Relaxed structures: TiTaPtAl3

Films of TiTaPtAl3 were cut with (010) or (110) faces. Each has the bulk's composition, and bare surfaces. Indices refer to the conventional cell of the ordered crystal (Amm2). The in-plane lattice was held at the bulk's, and all atoms relaxed.

TiTaPtAl3 (Amm2), relaxed in PBEsol:
{"group": "Amm2", "cell": {"a": 3.867, "b": 3.859, "c": 12.392}, "sites": [["Al", "2b", 0.5, 0, 0.3371], ["Al", "2b", 0.5, 0, 0.6652], ["Al", "2b", 0.5, 0, 0.9991], ["Pt", "2a", 0, 0, 0.4976], ["Ta", "2a", 0, 0, 0.1673], ["Ti", "2a", 0, 0, 0.8337]]}

TiTaPtAl3 (Amm2), relaxed in r2SCAN+SOC:
{"group": "Amm2", "cell": {"a": 3.894, "b": 3.869, "c": 12.393}, "sites": [["Al", "2b", 0.5, 0, 0.3366], ["Al", "2b", 0.5, 0, 0.6657], ["Al", "2b", 0.5, 0, 0.9993], ["Pt", "2a", 0, 0, 0.4973], ["Ta", "2a", 0, 0, 0.1666], ["Ti", "2a", 0, 0, 0.8346]]}

The (010) surface of TiTaPtAl3 (Amm2), 11.6 Å film, relaxed in r2SCAN:
36
Lattice="12.4138 0 0 0 3.8876 0 0 0 22.6493" pbc="T T F"
Al 1.933 1.944 6.426
Al 10.45 1.944 6.405
Ti 4.062 0 6.491
Ta 8.415 0 6.54
Al 6.28 1.944 6.531
Pt 12.308 0 6.714
Ta 2.076 0 8.396
Pt 6.184 0 8.355
Ti 10.333 0 8.437
Al 4.166 1.944 8.371
Al 8.296 1.944 8.424
Al 12.396 1.944 8.492
Ti 4.158 0 10.331
Al 2.068 1.944 10.344
Al 6.2 1.944 10.322
Ta 8.269 0 10.374
Pt 12.379 0 10.383
Al 10.373 1.944 10.383
Ta 2.062 0 12.275
Pt 6.173 0 12.266
Ti 10.365 0 12.318
Al 4.166 1.944 12.266
Al 8.275 1.944 12.305
Al 12.407 1.944 12.327
Ti 4.126 0 14.212
Al 2.089 1.944 14.225
Al 6.189 1.944 14.157
Ta 8.283 0 14.253
Pt 12.39 0 14.295
Al 10.373 1.944 14.278
Pt 6.101 0 15.935
Ta 2.208 0 16.109
Al 0.073 1.944 16.119
Ti 10.269 0 16.158
Al 4.243 1.944 16.244
Al 8.14 1.944 16.224

The (010) surface of TiTaPtAl3 (Amm2), 11.6 Å film, relaxed in PBEsol:
36
Lattice="12.3915 0 0 0 3.8674 0 0 0 22.6493" pbc="T T F"
Al 1.903 1.934 6.431
Al 10.442 1.934 6.409
Ti 4.055 0 6.539
Al 6.266 1.934 6.531
Ta 8.407 0 6.58
Pt 12.297 0 6.737
Ta 2.072 0 8.407
Pt 6.176 0 8.368
Al 4.166 1.934 8.391
Al 8.275 1.934 8.439
Ti 10.311 0 8.454
Al 12.368 1.934 8.516
Ti 4.143 0 10.337
Al 2.061 1.934 10.349
Al 6.185 1.934 10.323
Ta 8.26 0 10.375
Pt 12.364 0 10.399
Al 10.361 1.934 10.39
Pt 6.168 0 12.25
Ta 2.065 0 12.274
Ti 10.338 0 12.312
Al 4.165 1.934 12.259
Al 8.257 1.934 12.3
Al 12.381 1.934 12.326
Al 6.172 1.934 14.134
Ti 4.115 0 14.195
Ta 8.268 0 14.242
Al 2.079 1.934 14.211
Pt 12.372 0 14.281
Al 10.362 1.934 14.259
Pt 6.101 0 15.913
Ta 2.211 0 16.069
Ti 10.25 0 16.11
Al 0.07 1.934 16.118
Al 4.247 1.934 16.24
Al 8.099 1.934 16.219

The (010) surface of TiTaPtAl3 (Amm2), 11.6 Å film, relaxed in r2SCAN+SOC:
36
Lattice="12.393 0 0 0 3.8939 0 0 0 22.6493" pbc="T T F"
Al 1.91 1.947 6.431
Al 10.444 1.947 6.415
Ti 4.052 0 6.504
Al 6.267 1.947 6.529
Ta 8.402 0 6.553
Pt 12.291 0 6.724
Pt 6.168 0 8.341
Ta 2.063 0 8.403
Al 4.158 1.947 8.375
Al 8.285 1.947 8.429
Ti 10.326 0 8.451
Al 12.375 1.947 8.505
Ti 4.159 0 10.331
Al 2.069 1.947 10.348
Al 6.189 1.947 10.315
Ta 8.25 0 10.373
Pt 12.361 0 10.396
Al 10.358 1.947 10.391
Ta 2.054 0 12.276
Pt 6.165 0 12.254
Ti 10.355 0 12.319
Al 4.161 1.947 12.259
Al 8.265 1.947 12.302
Al 12.386 1.947 12.335
Al 6.178 1.947 14.145
Ti 4.129 0 14.198
Ta 8.26 0 14.247
Al 2.088 1.947 14.22
Pt 12.365 0 14.308
Al 10.354 1.947 14.274
Pt 6.094 0 15.925
Ta 2.206 0 16.096
Ti 10.248 0 16.145
Al 0.071 1.947 16.12
Al 4.248 1.947 16.234
Al 8.107 1.947 16.218

The (110) surface of TiTaPtAl3 (Amm2), 8.2 Å film, relaxed in r2SCAN:
36
Lattice="5.4895 0 0 0 12.4138 0 0 0 19.8294" pbc="T T F"
Al 4.24 8.316 6.377
Al 4.207 4.125 6.45
Ti 1.524 4.214 6.514
Ta 1.542 8.206 6.633
Al 4.224 0.01 6.729
Pt 1.432 12.405 6.836
Pt 2.767 6.138 7.618
Al 0.038 2.11 7.718
Al 0.044 10.317 7.715
Ta 2.787 2.1 7.842
Al 5.472 6.209 7.751
Ti 2.781 10.331 7.872
Al 1.416 4.166 9.208
Ta 4.144 8.282 9.243
Ti 4.187 4.131 9.253
Al 1.39 8.292 9.271
Al 1.371 12.4 9.334
Pt 4.115 12.385 9.438
Pt 5.474 6.178 10.392
Al 2.728 6.194 10.496
Al 2.71 2.085 10.558
Ta 5.445 2.075 10.587
Ti 5.402 10.338 10.576
Al 2.683 10.373 10.622
Ti 1.318 4.124 11.957
Ta 1.312 8.307 11.987
Al 4.117 0.002 12.078
Al 4.055 4.11 12.114
Al 4.061 8.317 12.112
Pt 1.333 12.345 12.211
Pt 2.667 6.198 12.994
Al 5.364 6.217 13.1
Ta 2.558 2 13.196
Ti 2.575 10.421 13.316
Al 5.381 10.332 13.379
Al 5.349 2.109 13.452

The (110) surface of TiTaPtAl3 (Amm2), 8.2 Å film, relaxed in PBEsol:
36
Lattice="5.4636 0 0 0 12.3915 0 0 0 19.8294" pbc="T T F"
Al 4.206 8.295 6.396
Al 4.182 4.128 6.462
Ti 1.519 4.198 6.549
Ta 1.521 8.213 6.648
Al 4.173 0.004 6.709
Pt 1.428 12.374 6.846
Pt 2.744 6.146 7.64
Al 0.037 2.087 7.718
Al 0.039 10.32 7.742
Al 5.447 6.199 7.77
Ta 2.774 2.095 7.855
Ti 2.767 10.304 7.888
Ti 4.162 4.114 9.244
Al 1.405 4.158 9.215
Ta 4.129 8.273 9.248
Al 1.385 8.272 9.274
Al 1.364 12.374 9.35
Pt 4.105 12.361 9.424
Pt 5.439 6.165 10.406
Al 2.715 6.179 10.48
Al 2.695 2.076 10.556
Ta 5.415 2.077 10.581
Ti 5.382 10.31 10.585
Al 2.675 10.354 10.614
Ti 1.313 4.109 11.942
Ta 1.306 8.291 11.974
Al 4.096 0.003 12.059
Al 4.041 4.124 12.087
Al 4.043 8.283 12.112
Pt 1.336 12.342 12.189
Pt 2.652 6.178 12.984
Al 5.371 6.2 13.121
Ta 2.559 2.017 13.181
Ti 2.561 10.393 13.281
Al 5.338 2.1 13.434
Al 5.362 10.324 13.368

The (110) surface of TiTaPtAl3 (Amm2), 8.2 Å film, relaxed in r2SCAN+SOC:
36
Lattice="5.4894 0 0 0 12.393 0 0 0 19.8294" pbc="T T F"
Al 4.244 8.298 6.374
Al 4.214 4.118 6.45
Ti 1.534 4.206 6.516
Ta 1.546 8.194 6.635
Al 4.234 0.009 6.715
Pt 1.443 12.384 6.833
Pt 2.772 6.131 7.617
Al 0.045 2.1 7.72
Al 0.051 10.305 7.72
Ta 2.795 2.085 7.844
Al 5.478 6.197 7.754
Ti 2.79 10.324 7.876
Al 1.417 4.158 9.206
Ta 4.147 8.264 9.238
Ti 4.189 4.129 9.251
Al 1.391 8.281 9.271
Al 1.373 12.379 9.336
Pt 4.119 12.367 9.434
Pt 5.47 6.17 10.395
Al 2.727 6.183 10.493
Al 2.708 2.085 10.558
Ta 5.442 2.067 10.592
Ti 5.4 10.325 10.578
Al 2.682 10.354 10.624
Ti 1.309 4.128 11.953
Ta 1.304 8.282 11.985
Al 4.11 0 12.076
Al 4.048 4.109 12.11
Al 4.054 8.297 12.109
Pt 1.327 12.328 12.213
Pt 2.656 6.188 12.996
Al 5.355 6.206 13.114
Ta 2.553 1.998 13.194
Ti 2.565 10.403 13.313
Al 5.374 10.314 13.379
Al 5.345 2.101 13.456
